Relaxed structures: Pr2Zr2O5S2

Biaxial strain was applied to Pr2Zr2O5S2 in the (001) plane. Positive strain is tensile. The atoms and the rest of the lattice relaxed, so that the only stress is the imposed one.

Pr2Zr2O5S2 (I4/mmm), spin-polarized, relaxed in MS-PBEl (VASP):
{"group": "I4/mmm", "cell": {"a": 4.008, "c": 24.217}, "sites": [["O", "2a", 0, 0, 0], ["O", "8g", 0, 0.5, 0.1047], ["Pr", "4e", 0, 0, 0.3285], ["S", "4e", 0, 0, 0.2052], ["Zr", "4e", 0, 0, 0.0809]]}

Pr2Zr2O5S2 (I4/mmm), -3% biaxial strain in the (001) plane, spin-polarized, relaxed in PBEsol (VASP):
{"group": "I4/mmm", "cell": {"a": 3.844, "c": 24.585}, "sites": [["O", "2a", 0, 0, 0], ["O", "8g", 0, 0.5, 0.107], ["Pr", "4e", 0, 0, 0.3264], ["S", "4e", 0, 0, 0.2075], ["Zr", "4e", 0, 0, 0.0798]]}

Pr2Zr2O5S2 (I4/mmm), -1.5% biaxial strain in the (001) plane, spin-polarized, relaxed in PBEsol (VASP):
{"group": "I4/mmm", "cell": {"a": 3.903, "c": 24.204}, "sites": [["O", "2a", 0, 0, 0], ["O", "8g", 0, 0.5, 0.1067], ["Pr", "4e", 0, 0, 0.3267], ["S", "4e", 0, 0, 0.2068], ["Zr", "4e", 0, 0, 0.0809]]}

Pr2Zr2O5S2 (I4/mmm), +1.5% biaxial strain in the (001) plane, spin-polarized, relaxed in PBEsol (VASP):
{"group": "I4/mmm", "cell": {"a": 4.022, "c": 23.541}, "sites": [["O", "2a", 0, 0, 0], ["O", "8g", 0, 0.5, 0.1061], ["Pr", "4e", 0, 0, 0.3277], ["S", "4e", 0, 0, 0.206], ["Zr", "4e", 0, 0, 0.083]]}

Pr2Zr2O5S2 (I4/mmm), +3% biaxial strain in the (001) plane, spin-polarized, relaxed in PBEsol (VASP):
{"group": "I4/mmm", "cell": {"a": 4.082, "c": 23.247}, "sites": [["O", "2a", 0, 0, 0], ["O", "8g", 0, 0.5, 0.1058], ["Pr", "4e", 0, 0, 0.3284], ["S", "4e", 0, 0, 0.2059], ["Zr", "4e", 0, 0, 0.0839]]}

Pr2Zr2O5S2 (I4/mmm), +3% biaxial strain in the (001) plane, spin-polarized, relaxed in r2SCAN (VASP):
{"group": "I4/mmm", "cell": {"a": 4.122, "c": 23.48}, "sites": [["O", "2a", 0, 0, 0], ["O", "8g", 0, 0.5, 0.1044], ["Pr", "4e", 0, 0, 0.3295], ["S", "4e", 0, 0, 0.2049], ["Zr", "4e", 0, 0, 0.0832]]}

Pr2Zr2O5S2 (I4/mmm), +3% biaxial strain in the (001) plane, spin-polarized, relaxed in MS-PBEl (VASP):
{"group": "I4/mmm", "cell": {"a": 4.128, "c": 23.566}, "sites": [["O", "2a", 0, 0, 0], ["O", "8g", 0, 0.5, 0.1043], ["Pr", "4e", 0, 0, 0.3293], ["S", "4e", 0, 0, 0.205], ["Zr", "4e", 0, 0, 0.083]]}

Pr2Zr2O5S2 (I4/mmm), +3% biaxial strain in the (001) plane, other dimensions held, spin-polarized, relaxed in PBEsol (VASP):
{"group": "I4/mmm", "cell": {"a": 4.082, "c": 23.861}, "sites": [["O", "2a", 0, 0, 0], ["O", "8g", 0, 0.5, 0.1051], ["Pr", "4e", 0, 0, 0.3289], ["S", "4e", 0, 0, 0.2051], ["Zr", "4e", 0, 0, 0.0826]]}
